Relaxed structures: TiRuSi

One point defect at a time was put into TiRuSi: Ti-on-Si antisite; Ti vacancy; Li interstitial. The perfect cell has 24 atoms. Its lattice was held, and the atoms relaxed.

A neutral Ti-on-Si antisite in TiRuSi (Pnma), 24-atom cell, relaxed in r2SCAN (VASP):
24
Lattice="-6.1256 3.9776 0 6.1256 3.9776 0 0 -3.9776 -7.1199" pbc="T T T"
Ru -2.012 0.994 -6.777
Ru 4.065 0.994 -6.7
Si 1.575 0.994 -6.35
Si -4.316 0.994 -6.226
Ti -0.059 -1.124 -5.791
Ti -0.059 3.112 -5.791
Ti 2.911 -0.79 -4.911
Ti 2.911 2.779 -4.911
Ti -1.49 0.994 -4.419
Si 4.78 0.994 -4.363
Ru 0.998 0.994 -3.993
Ru 1.109 4.972 -3.948
Ru -0.948 -1.007 -3.148
Ru -0.948 2.996 -3.148
Si -4.741 3.008 -2.677
Si 1.385 2.958 -2.677
Ti 3.114 0.994 -2.181
Ti -3.095 0.994 -2.086
Ti 0.068 0.994 -1.365
Ti 0.031 4.972 -1.422
Si -1.68 2.957 -0.874
Si 4.445 3.009 -0.874
Ru -4.022 2.995 -0.404
Ru 2.104 2.972 -0.404

A neutral Ti-on-Si antisite in TiRuSi (Pnma), 24-atom cell, relaxed in PBEsol (VASP):
24
Lattice="-6.0293 3.9292 0 6.0293 3.9292 0 0 -3.9292 -7.1793" pbc="T T T"
Ru -1.958 0.982 -6.822
Ru 3.987 0.982 -6.744
Si 1.494 0.982 -6.404
Si -4.261 0.982 -6.269
Ti -0.102 -1.129 -5.86
Ti -0.102 3.094 -5.86
Ti 2.813 -0.768 -4.935
Ti 2.813 2.732 -4.935
Ti -1.499 0.982 -4.471
Si 4.691 0.982 -4.404
Ru 0.975 0.982 -4.031
Ru 1.108 4.911 -3.984
Ru -0.934 -0.986 -3.178
Ru -0.934 2.95 -3.178
Si 1.391 2.917 -2.68
Si -4.638 2.977 -2.68
Ti 3.111 0.982 -2.199
Ti -3.012 0.982 -2.112
Ti 0.062 4.911 -1.453
Ti 0.113 0.982 -1.354
Si -1.622 2.915 -0.893
Si 4.408 2.979 -0.893
Ru 2.078 2.936 -0.405
Ru -3.951 2.958 -0.405

A neutral Ti vacancy in TiRuSi (Pnma), 24-atom cell, relaxed in r2SCAN (VASP):
23
Lattice="-6.1256 3.9776 0 6.1256 3.9776 0 0 -3.9776 -7.1199" pbc="T T T"
Ru 4.079 0.994 -6.761
Ru -2.067 0.994 -6.658
Si -4.442 0.994 -6.32
Si 1.753 0.994 -6.211
Ti -0.05 -0.951 -5.755
Ti -0.05 2.939 -5.755
Ti -3.124 2.91 -4.904
Ti 3.002 3.056 -4.904
Si 4.743 0.994 -4.469
Si -1.348 0.994 -4.345
Ru 0.95 4.972 -4.01
Ru 1.012 0.994 -3.931
Ru -1.018 -1.026 -3.161
Ru -1.018 3.015 -3.161
Si -4.751 2.948 -2.711
Si 1.375 3.018 -2.711
Ti 3.144 0.994 -2.209
Ti -0.021 0.994 -1.406
Ti 0.155 4.972 -1.328
Si -1.724 3.002 -0.857
Si 4.401 2.964 -0.857
Ru -4.087 2.965 -0.392
Ru 2.039 3.001 -0.392

A neutral Ti vacancy in TiRuSi (Pnma), 24-atom cell, relaxed in PBEsol (VASP):
23
Lattice="-6.0293 3.9292 0 6.0293 3.9292 0 0 -3.9292 -7.1793" pbc="T T T"
Ru 4.027 0.982 -6.846
Ru -2.013 0.982 -6.716
Si -4.423 0.982 -6.37
Si 1.714 0.982 -6.227
Ti -0.133 -0.905 -5.849
Ti -0.133 2.87 -5.849
Ti -3.152 2.855 -4.911
Ti 2.877 3.038 -4.911
Si 4.657 0.982 -4.549
Si -1.358 0.982 -4.348
Ru 0.975 4.911 -4.037
Ru 1.028 0.982 -3.942
Ru -0.975 -1.032 -3.197
Ru -0.975 2.997 -3.197
Si -4.623 2.894 -2.689
Si 1.406 3 -2.689
Ti 3.146 0.982 -2.258
Ti 0.014 0.982 -1.431
Ti 0.207 4.911 -1.297
Si 4.341 2.926 -0.918
Si -1.688 2.968 -0.918
Ru -4.019 2.924 -0.377
Ru 2.01 2.97 -0.377

A neutral Li interstitial in TiRuSi (Pnma), 24-atom cell, relaxed in r2SCAN (VASP):
25
Lattice="-6.1256 3.9776 0 6.1256 3.9776 0 0 -3.9776 -7.1199" pbc="T T T"
Ru -2.058 1.005 -6.678
Ru 4.068 0.984 -6.678
Si -4.437 1.003 -6.266
Si 1.688 0.986 -6.266
Ti 0.011 -0.994 -5.672
Ti -0.093 2.983 -5.733
Ti 3.007 2.983 -5.144
Ti -3.083 2.983 -4.963
Si -1.384 0.962 -4.369
Si 4.741 1.027 -4.369
Ru 1.008 1.044 -3.957
Ru 1.008 4.923 -3.957
Ru -0.846 -0.994 -3.133
Ru -1.114 2.983 -3.147
Li 3.123 2.983 -2.874
Si -4.687 2.983 -2.817
Si 1.079 2.983 -2.541
Ti -2.968 1.222 -2.095
Ti -2.968 4.744 -2.095
Ti 0.092 0.85 -1.346
Ti 0.092 5.117 -1.346
Si 4.408 2.983 -0.851
Si -1.549 2.983 -0.739
Ru -4.022 2.983 -0.434
Ru 2.074 2.983 -0.412

A neutral Li interstitial in TiRuSi (Pnma), 24-atom cell, relaxed in PBEsol (VASP):
25
Lattice="-6.0293 3.9292 0 6.0293 3.9292 0 0 -3.9292 -7.1793" pbc="T T T"
Ru -2.027 1.005 -6.735
Ru 4.002 0.96 -6.735
Si -4.392 0.982 -6.285
Si 1.638 0.983 -6.285
Ti -0.136 2.947 -5.819
Ti 0.008 -0.982 -5.707
Ti 2.991 2.947 -5.228
Ti -3.06 2.947 -4.995
Si -1.373 0.952 -4.43
Si 4.656 1.012 -4.43
Ru 0.994 1.058 -3.973
Ru 0.994 4.836 -3.973
Ru -0.84 -0.982 -3.178
Ru -1.137 2.947 -3.172
Li 3.01 2.947 -2.97
Si -4.586 2.947 -2.844
Si 1.015 2.947 -2.474
Ti -2.86 1.213 -2.132
Ti -2.86 4.681 -2.132
Ti 0.135 0.794 -1.318
Ti 0.135 5.1 -1.318
Si 4.329 2.947 -0.914
Si -1.475 2.947 -0.737
Ru -3.956 2.947 -0.44
Ru 2.027 2.947 -0.39
